Relaxed structures: LaRu2B2

The outermost plane of La on both faces of a (010) film of LaRu2B2 was replaced by Y, Ce or Nd. The film has 20 atoms in its cell. They relaxed, at the in-plane lattice that an earlier step gave it.

A (010) film of LaRu2B2, about 9 Å thick, relaxed in PBEsol:
20
Lattice="5.9813 -0.0017 0 -2.4952 5.4359 0 0 0 21.1133" pbc="T T F"
B 0 0 6.796
Ru 1.816 0.731 7.18
La -1.248 2.718 7.15
Ru 1.67 4.703 7.18
B 1.743 2.717 7.716
B 2.991 -0.001 8.755
Ru 2.901 2.009 9.376
Ru 0.585 3.426 9.376
La 0 0 9.479
B -1.248 2.718 10.069
B 1.743 2.717 11.044
La 2.991 -0.001 11.635
Ru -0.09 2.009 11.737
Ru 3.576 3.425 11.737
B 0 0 12.358
B -1.248 2.718 13.398
Ru 4.807 0.73 13.933
Ru -1.321 4.704 13.933
La 1.743 2.717 13.963
B 2.991 -0.001 14.317

A (010) film of LaRu2B2, about 9 Å thick, relaxed in r2SCAN:
20
Lattice="5.9813 -0.0017 0 -2.4952 5.4359 0 0 0 21.1133" pbc="T T F"
B 0 0 6.741
Ru 1.812 0.742 7.136
La -1.248 2.718 7.071
Ru 1.674 4.692 7.136
B 1.743 2.717 7.713
B 2.991 -0.001 8.717
Ru 2.903 2.004 9.367
Ru 0.583 3.431 9.367
La 0 0 9.453
B -1.248 2.718 10.063
B 1.743 2.717 11.05
La 2.991 -0.001 11.66
Ru -0.087 2.004 11.746
Ru 3.573 3.43 11.746
B 0 0 12.397
B -1.248 2.718 13.4
Ru 4.802 0.741 13.977
La 1.743 2.717 14.042
Ru -1.316 4.693 13.977
B 2.991 -0.001 14.372

A (010) film of LaRu2B2, about 9 Å thick, with Y for the outermost La, relaxed in PBEsol:
20
Lattice="5.9813 -0.0017 0 -2.4952 5.4359 0 0 0 20.5205" pbc="T T F"
B 0 0 6.532
Ru 1.826 0.719 6.891
Ru 1.66 4.715 6.891
Y -1.248 2.718 7.028
B 1.743 2.717 7.392
B 2.991 -0.001 8.474
Ru 2.896 2.012 9.076
Ru 0.59 3.422 9.076
La 0 0 9.188
B -1.248 2.718 9.758
B 1.743 2.717 10.763
La 2.991 -0.001 11.332
Ru -0.095 2.013 11.444
Ru 3.581 3.421 11.444
B 0 0 12.047
B -1.248 2.718 13.128
Y 1.743 2.717 13.492
Ru 4.816 0.718 13.629
Ru -1.33 4.716 13.629
B 2.991 -0.001 13.989

A (010) film of LaRu2B2, about 9 Å thick, with Y for the outermost La, relaxed in r2SCAN:
20
Lattice="5.9813 -0.0017 0 -2.4952 5.4359 0 0 0 20.5205" pbc="T T F"
B 0 0 6.483
Ru 1.822 0.727 6.846
Ru 1.664 4.707 6.846
Y -1.248 2.718 6.978
B 1.743 2.717 7.381
B 2.991 -0.001 8.434
Ru 2.899 2.009 9.065
Ru 0.587 3.426 9.065
La 0 0 9.168
B -1.248 2.718 9.752
B 1.743 2.717 10.768
La 2.991 -0.001 11.353
Ru -0.091 2.01 11.455
Ru 3.577 3.425 11.455
B 0 0 12.086
B -1.248 2.718 13.139
Y 1.743 2.717 13.543
Ru 4.813 0.726 13.675
Ru -1.327 4.708 13.675
B 2.991 -0.001 14.038

A (010) film of LaRu2B2, about 9 Å thick, with Ce for the outermost La, spin-polarized, relaxed in PBEsol:
20
Lattice="5.9813 -0.0017 0 -2.4952 5.4359 0 0 0 20.5205" pbc="T T F"
B 0 0 6.51
Ru 1.818 0.735 6.869
Ru 1.668 4.699 6.869
Ce -1.248 2.718 7.034
B 1.743 2.717 7.389
B 2.991 -0.001 8.427
Ru 2.918 2.024 9.056
Ru 0.568 3.411 9.056
La 0 0 9.187
B -1.248 2.718 9.799
B 1.743 2.717 10.721
La 2.991 -0.001 11.333
Ru -0.073 2.024 11.464
Ru 3.559 3.41 11.464
B 0 0 12.093
B -1.248 2.718 13.131
Ce 1.743 2.717 13.486
Ru 4.809 0.734 13.651
Ru -1.322 4.7 13.651
B 2.991 -0.001 14.011

A (010) film of LaRu2B2, about 9 Å thick, with Ce for the outermost La, spin-polarized, relaxed in r2SCAN (doubtful):
20
Lattice="5.9813 -0.0017 0 -2.4952 5.4359 0 0 0 20.5205" pbc="T T F"
B 0 0 6.454
Ru 1.816 0.745 6.828
Ru 1.67 4.689 6.828
Ce -1.248 2.718 6.864
B 1.743 2.717 7.414
B 2.991 -0.001 8.405
Ru 2.907 2.007 9.067
Ru 0.579 3.427 9.067
La 0 0 9.159
B -1.248 2.718 9.771
B 1.743 2.717 10.749
La 2.991 -0.001 11.361
Ru -0.084 2.008 11.454
Ru 3.57 3.426 11.454
B 0 0 12.115
B -1.248 2.718 13.107
Ru 4.807 0.744 13.693
Ce 1.743 2.717 13.657
Ru -1.32 4.69 13.693
B 2.991 -0.001 14.067

A (010) film of LaRu2B2, about 9 Å thick, with Nd for the outermost La, spin-polarized, relaxed in PBEsol:
20
Lattice="5.9813 -0.0017 0 -2.4952 5.4359 0 0 0 20.5205" pbc="T T F"
B 0 0 6.513
Ru 1.825 0.729 6.879
Nd -1.248 2.718 6.888
Ru 1.661 4.705 6.879
B 1.743 2.717 7.43
B 2.991 -0.001 8.464
Ru 2.9 2.006 9.084
Ru 0.586 3.428 9.084
La 0 0 9.177
B -1.248 2.718 9.77
B 1.743 2.717 10.751
La 2.991 -0.001 11.343
Ru -0.09 2.007 11.436
Ru 3.576 3.427 11.436
B 0 0 12.057
B -1.248 2.718 13.09
Ru 4.815 0.728 13.642
Nd 1.743 2.717 13.633
Ru -1.329 4.706 13.642
B 2.991 -0.001 14.008
